Crystal record: Ti2Ge2SeS (P4mm)

This crystal was modelled from Zr2Ge2SeS (P4mm; itself made from ZrSiS by substitution) by replacing Zr by Ti.

Structure relaxed by LDA in the program VASP. Relaxed separately: the machine-learned potential PET-OMAD-S.

Computing times, on virtual CPUs of a shared server
Method | k-points | One run
LDA (VASP) | 11×11×5 | 2.6 min on 1 CPU
PET-OMAD-S | n/a | under 1 s on 1 CPU
One run is the wall time to compute the 6-atom cell from scratch, at fixed geometry with those k-points, plus any analysis of its bands, orbitals and charges, which differs between methods.

The formation energy's elemental references include the S8 molecule.

The crystal is tetragonal (P4mm). Its primitive cell in extended XYZ format, in Å:
6
Lattice="3.4962 0 0 0 -3.4962 0 0 0 -7.6339" pbc="T T T"
S 0 0 -4.74
Ge 0 -1.748 -7.623
Ge 1.748 0 -7.623
Se 1.748 -1.748 -2.929
Ti 0 0 -2.055
Ti 1.748 -1.748 -5.565

At 0 K, PET-OMAD-S finds no imaginary vibration in a supercell of 24 atoms.

Property | Method and value
Formation energy (eV/atom) | LDA gives −0.969, PET-OMAD-S gives −0.919
Volume per atom (Å³) | LDA gives 15.55, PET-OMAD-S gives 15.94
Bulk modulus (GPa) | PET-OMAD-S gives 117

It has no band gap in LDA.